Relaxed structures: Ti3Nb2Al2C3

One point defect at a time was put into Ti3Nb2Al2C3: C vacancy (next to 3 Nb and 3 Ti); C interstitial; N interstitial. The perfect cell has 40 atoms. Its lattice was held, and the atoms relaxed.

Ti3Nb2Al2C3 (R-3m), relaxed in r2SCAN+D3(BJ):
{"group": "R-3m", "cell": {"a": 3.066, "c": 48.731}, "sites": [["Al", "6c", 0, 0, 0.4029], ["C", "3a", 0, 0, 0], ["C", "6c", 0, 0, 0.1406], ["Nb", "6c", 0, 0, 0.2176], ["Ti", "3b", 0, 0, 0.5], ["Ti", "6c", 0, 0, 0.3099]]}

A neutral C vacancy (next to 3 Nb and 3 Ti) in Ti3Nb2Al2C3 (R-3m), 40-atom cell, relaxed in r2SCAN:
{"group": "R3m", "cell": {"a": 6.162, "c": 48.961}, "sites": [["Al", "3a", 0, 0, 0.4029], ["Al", "3a", 0, 0, 0.5973], ["Al", "9b", 0.0004, 0.5002, 0.4029], ["Al", "9b", 0.1671, 0.3342, 0.9304], ["C", "3a", 0, 0, 0.8592], ["C", "3a", 0, 0, 0], ["C", "9b", 0, 0.5, 0], ["C", "9b", 0.0001, 0.5, 0.1407], ["C", "9b", 0.0019, 0.5009, 0.859], ["Nb", "3a", 0, 0, 0.2169], ["Nb", "3a", 0, 0, 0.7832], ["Nb", "9b", 0.0026, 0.5013, 0.2179], ["Nb", "9b", 0.1682, 0.3364, 0.1151], ["Ti", "3a", 0, 0, 0.3099], ["Ti", "3a", 0, 0, 0.4996], ["Ti", "3a", 0, 0, 0.69], ["Ti", "9b", 0.0125, 0.5063, 0.501], ["Ti", "9b", 0.1667, 0.3333, 0.6432], ["Ti", "9b", 0.1667, 0.3333, 0.0233]]}

A neutral C vacancy (next to 3 Nb and 3 Ti) in Ti3Nb2Al2C3 (R-3m), 40-atom cell, relaxed in PBEsol:
{"group": "R3m", "cell": {"a": 6.125, "c": 48.639}, "sites": [["Al", "3a", 0, 0, 0.403], ["Al", "3a", 0, 0, 0.5973], ["Al", "9b", 0.1668, 0.3335, 0.7362], ["Al", "9b", 0.167, 0.3339, 0.9304], ["C", "3a", 0, 0, 0.8592], ["C", "3a", 0, 0, 0], ["C", "9b", 0, 0.5, 0], ["C", "9b", 0.0002, 0.5001, 0.1407], ["C", "9b", 0.0017, 0.5008, 0.8589], ["Nb", "3a", 0, 0, 0.2167], ["Nb", "3a", 0, 0, 0.7832], ["Nb", "9b", 0.0024, 0.5012, 0.2177], ["Nb", "9b", 0.1676, 0.3352, 0.1154], ["Ti", "3a", 0, 0, 0.31], ["Ti", "3a", 0, 0, 0.4997], ["Ti", "3a", 0, 0, 0.6899], ["Ti", "9b", 0.0121, 0.506, 0.5009], ["Ti", "9b", 0.1667, 0.3334, 0.0233], ["Ti", "9b", 0.1667, 0.3334, 0.6433]]}

A neutral C vacancy (next to 3 Nb and 3 Ti) in Ti3Nb2Al2C3 (R-3m), 40-atom cell, relaxed in r2SCAN+D3(BJ):
{"group": "R3m", "cell": {"a": 6.132, "c": 48.731}, "sites": [["Al", "3a", 0, 0, 0.0974], ["Al", "3a", 0, 0, 0.9028], ["Al", "9b", 0.0008, 0.5004, 0.9028], ["Al", "9b", 0.1671, 0.3342, 0.4305], ["C", "3a", 0, 0, 0.3592], ["C", "3a", 0, 0, 0.5], ["C", "9b", 0, 0.5, 0.5], ["C", "9b", 0.0002, 0.5001, 0.6407], ["C", "9b", 0.0018, 0.5009, 0.359], ["Nb", "3a", 0, 0, 0.283], ["Nb", "3a", 0, 0, 0.717], ["Nb", "9b", 0.0024, 0.5012, 0.7181], ["Nb", "9b", 0.1678, 0.3355, 0.615], ["Ti", "3a", 0, 0, 0.1901], ["Ti", "3a", 0, 0, 0.8098], ["Ti", "3a", 0, 0, 0.9996], ["Ti", "9b", 0.0119, 0.506, 0.0009], ["Ti", "9b", 0.1667, 0.3334, 0.5234], ["Ti", "9b", 0.1667, 0.3334, 0.1431]]}

A neutral C interstitial in Ti3Nb2Al2C3 (R-3m), 40-atom cell, relaxed in r2SCAN:
{"group": "R3m", "cell": {"a": 6.162, "c": 48.961}, "sites": [["Al", "3a", 0, 0, 0.3989], ["Al", "3a", 0, 0, 0.5923], ["Al", "9b", 0.0007, 0.5004, 0.3989], ["Al", "9b", 0.0358, 0.5179, 0.5929], ["C", "3a", 0, 0, 0.1365], ["C", "3a", 0, 0, 0.2609], ["C", "3a", 0, 0, 0.8546], ["C", "3a", 0, 0, 0.9967], ["C", "9b", 0.0002, 0.5001, 0.8553], ["C", "9b", 0.1667, 0.3335, 0.3291], ["C", "9b", 0.1669, 0.3338, 0.4698], ["Nb", "3a", 0, 0, 0.2169], ["Nb", "3a", 0, 0, 0.7786], ["Nb", "9b", 0.0001, 0.5001, 0.2124], ["Nb", "9b", 0.0003, 0.5002, 0.7785], ["Ti", "3a", 0, 0, 0.3029], ["Ti", "3a", 0, 0, 0.4957], ["Ti", "3a", 0, 0, 0.6862], ["Ti", "9b", 0.167, 0.334, 0.6399], ["Ti", "9b", 0.1676, 0.3351, 0.8293], ["Ti", "9b", 0.1683, 0.3367, 0.0193]]}

A neutral C interstitial in Ti3Nb2Al2C3 (R-3m), 40-atom cell, relaxed in PBEsol:
{"group": "R3m", "cell": {"a": 6.125, "c": 48.639}, "sites": [["Al", "3a", 0, 0, 0.3989], ["Al", "3a", 0, 0, 0.5924], ["Al", "9b", 0.0003, 0.5002, 0.3989], ["Al", "9b", 0.0366, 0.5183, 0.5929], ["C", "3a", 0, 0, 0.1366], ["C", "3a", 0, 0, 0.2608], ["C", "3a", 0, 0, 0.8545], ["C", "3a", 0, 0, 0.9966], ["C", "9b", 0.0003, 0.5002, 0.9958], ["C", "9b", 0.0009, 0.5004, 0.8552], ["C", "9b", 0.167, 0.334, 0.4699], ["Nb", "3a", 0, 0, 0.2164], ["Nb", "3a", 0, 0, 0.7787], ["Nb", "9b", 0.0001, 0.5001, 0.2124], ["Nb", "9b", 0.0003, 0.5001, 0.7787], ["Ti", "3a", 0, 0, 0.3031], ["Ti", "3a", 0, 0, 0.4957], ["Ti", "3a", 0, 0, 0.6861], ["Ti", "9b", 0.1668, 0.3336, 0.6399], ["Ti", "9b", 0.1674, 0.3348, 0.8293], ["Ti", "9b", 0.1682, 0.3364, 0.0193]]}

A neutral C interstitial in Ti3Nb2Al2C3 (R-3m), 40-atom cell, relaxed in r2SCAN+D3(BJ):
{"group": "R3m", "cell": {"a": 6.132, "c": 48.731}, "sites": [["Al", "3a", 0, 0, 0.411], ["Al", "3a", 0, 0, 0.6046], ["Al", "9b", 0.0007, 0.5004, 0.4111], ["Al", "9b", 0.0363, 0.5181, 0.6052], ["C", "3a", 0, 0, 0.0089], ["C", "3a", 0, 0, 0.1486], ["C", "3a", 0, 0, 0.2732], ["C", "3a", 0, 0, 0.8668], ["C", "9b", 0.0003, 0.5002, 0.8675], ["C", "9b", 0.1667, 0.3335, 0.3414], ["C", "9b", 0.1669, 0.3338, 0.482], ["Nb", "3a", 0, 0, 0.229], ["Nb", "3a", 0, 0, 0.7905], ["Nb", "9b", 0.0001, 0.5001, 0.2248], ["Nb", "9b", 0.0003, 0.5001, 0.7905], ["Ti", "3a", 0, 0, 0.3152], ["Ti", "3a", 0, 0, 0.5079], ["Ti", "3a", 0, 0, 0.6985], ["Ti", "9b", 0.1669, 0.3339, 0.652], ["Ti", "9b", 0.1675, 0.335, 0.8415], ["Ti", "9b", 0.1682, 0.3365, 0.0316]]}

A neutral N interstitial in Ti3Nb2Al2C3 (R-3m), 40-atom cell, relaxed in r2SCAN:
{"group": "R3m", "cell": {"a": 6.162, "c": 48.961}, "sites": [["Al", "3a", 0, 0, 0.0878], ["Al", "3a", 0, 0, 0.8947], ["Al", "9b", 0.0075, 0.5037, 0.8945], ["Al", "9b", 0.0133, 0.5067, 0.0882], ["C", "3a", 0, 0, 0.3504], ["C", "3a", 0, 0, 0.4955], ["C", "3a", 0, 0, 0.6318], ["C", "9b", 0.0006, 0.5003, 0.6319], ["C", "9b", 0.0018, 0.5009, 0.3505], ["C", "9b", 0.0031, 0.5015, 0.4914], ["N", "3a", 0, 0, 0.4434], ["Nb", "3a", 0, 0, 0.2741], ["Nb", "3a", 0, 0, 0.709], ["Nb", "9b", 0.0004, 0.5002, 0.2738], ["Nb", "9b", 0.001, 0.5005, 0.7081], ["Ti", "3a", 0, 0, 0.1805], ["Ti", "3a", 0, 0, 0.8006], ["Ti", "3a", 0, 0, 0.991], ["Ti", "9b", 0.1671, 0.3342, 0.3245], ["Ti", "9b", 0.1693, 0.3386, 0.5152], ["Ti", "9b", 0.1726, 0.3452, 0.1347]]}

A neutral N interstitial in Ti3Nb2Al2C3 (R-3m), 40-atom cell, relaxed in PBEsol:
{"group": "R3m", "cell": {"a": 6.125, "c": 48.639}, "sites": [["Al", "3a", 0, 0, 0.0879], ["Al", "3a", 0, 0, 0.8946], ["Al", "9b", 0.0063, 0.5031, 0.8944], ["Al", "9b", 0.0111, 0.5056, 0.0881], ["C", "3a", 0, 0, 0.3503], ["C", "3a", 0, 0, 0.4953], ["C", "3a", 0, 0, 0.6319], ["C", "9b", 0.0004, 0.5002, 0.6319], ["C", "9b", 0.0016, 0.5008, 0.3504], ["C", "9b", 0.0032, 0.5016, 0.4913], ["N", "3a", 0, 0, 0.4436], ["Nb", "3a", 0, 0, 0.2742], ["Nb", "3a", 0, 0, 0.7088], ["Nb", "9b", 0.0004, 0.5002, 0.2739], ["Nb", "9b", 0.0009, 0.5005, 0.708], ["Ti", "3a", 0, 0, 0.1805], ["Ti", "3a", 0, 0, 0.8008], ["Ti", "3a", 0, 0, 0.9911], ["Ti", "9b", 0.167, 0.334, 0.3245], ["Ti", "9b", 0.1693, 0.3386, 0.5152], ["Ti", "9b", 0.1724, 0.3448, 0.1348]]}

A neutral N interstitial in Ti3Nb2Al2C3 (R-3m), 40-atom cell, relaxed in r2SCAN+D3(BJ):
{"group": "R3m", "cell": {"a": 6.132, "c": 48.731}, "sites": [["Al", "3a", 0, 0, 0.1001], ["Al", "3a", 0, 0, 0.9068], ["Al", "9b", 0.0073, 0.5037, 0.9066], ["Al", "9b", 0.012, 0.506, 0.1004], ["C", "3a", 0, 0, 0.3626], ["C", "3a", 0, 0, 0.5077], ["C", "3a", 0, 0, 0.644], ["C", "9b", 0.0006, 0.5003, 0.644], ["C", "9b", 0.0017, 0.5009, 0.3627], ["C", "9b", 0.0031, 0.5015, 0.5036], ["N", "3a", 0, 0, 0.4556], ["Nb", "3a", 0, 0, 0.2861], ["Nb", "3a", 0, 0, 0.7213], ["Nb", "9b", 0.0004, 0.5002, 0.2858], ["Nb", "9b", 0.0011, 0.5005, 0.7205], ["Ti", "3a", 0, 0, 0.0032], ["Ti", "3a", 0, 0, 0.1928], ["Ti", "3a", 0, 0, 0.8127], ["Ti", "9b", 0.1671, 0.3341, 0.3367], ["Ti", "9b", 0.1693, 0.3385, 0.5276], ["Ti", "9b", 0.1723, 0.3446, 0.1468]]}
